Monoclinic Ga2AlBN4 from first principles

The starting structure is that of AlN (P6_3mc), with 1/2 of the Al replaced by Ga and 1/4 of the Al replaced by B in one ordered arrangement.

How was it computed?
Structure relaxed by PBEsol in a DFT program. Also run on that structure: the hybrid HSEsol. Relaxed separately: the machine-learned potential MACE-MPA-0.

Computing times, on virtual CPUs of a shared Intel Xeon (Granite Rapids) server
Method | k-points | One run
PBEsol | 9×9×6 | 2.1 min on 1 CPU
r2SCAN+rVV10 | 9×9×6 | 50 s on 1 CPU
HSEsol | 5×5×3 | 2.8 min on 1 CPU
MACE-MPA-0 | n/a | under 1 s on 1 CPU
One run is the wall time to compute the 8-atom cell from scratch, at fixed geometry with those k-points, plus any analysis of its bands, orbitals and charges, which differs between methods.

A machine-learned potential finds that this structure, once disturbed, distorts and gains at least 63 meV per atom.

Where are the atoms?
The crystal is monoclinic (Cm). Its primitive cell in POSCAR format:
Ga2AlBN4
1.0
5.6068 -1.5106 0.0064
5.6068 1.5106 0.0064
-2.5269 0 4.5753
B N Al Ga
1 4 1 2
Direct
0.0052 0.0052 0.6576
0.9413 0.9413 0.3133
0.1674 0.1674 0.8213
0.4511 0.4511 0.7542
0.6934 0.6934 0.3714
0.2571 0.2571 0.5903
0.7424 0.7424 0.0769
0.5021 0.5021 0.175

Al has 4 N at 1.82 to 1.91 Å; Ga has 4 N at 1.87 to 1.99 Å; B has 4 N at 1.58 to 1.79 Å.

What does the calculation predict?
Property | Method and value
Band gap (eV) | PBEsol gives 2.81, HSEsol gives 4.10
Formation energy (eV/atom) | PBEsol gives −0.760, MACE-MPA-0 gives −0.699
Volume per atom (Å³) | PBEsol gives 9.69, MACE-MPA-0 gives 9.88
Harmonic-mean electron mass (m_e) | PBEsol gives 0.304
Harmonic-mean hole mass (m_e) | PBEsol gives 0.61

In PBEsol the gap is direct; the valence edge is mainly N p.

What is known of its stability?
At 0 K, MACE-MPA-0 finds it unstable, with imaginary vibration at the zone centre (down to 216i cm⁻¹).